Relaxed structures: CaSnO2

In CaSnO2, every Ca atom was replaced by Mg, Ge, Cd or Ba. Each began in the structure of CaSnO2, and the atoms and the lattice relaxed within its symmetry.

CdSnO2 (P4mm), held on the lattice of CaSnO2, relaxed in rev-vdW-DF2 (VASP):
{"group": "P4mm", "cell": {"a": 3.971, "c": 4.443}, "sites": [["Cd", "1b", 0.5, 0.5, 0.2288], ["O", "2c", 0, 0.5, 0.9982], ["Sn", "1a", 0, 0, 0.7748]]}
